Relaxed structures: GaTe

Sheets with different numbers of (0001) layers were taken from layered GaTe, stacked as in the bulk. Each sheet stands free in vacuum, and its atoms and in-plane lattice relaxed.

GaTe (P63/mmc), relaxed in PBE+D3 (CP2K):
{"group": "P6_3/mmc", "cell": {"a": 4.126, "c": 16.928}, "sites": [["Ga", "4f", "1/3", "2/3", 0.1778], ["Te", "4f", "1/3", "2/3", 0.6031]]}
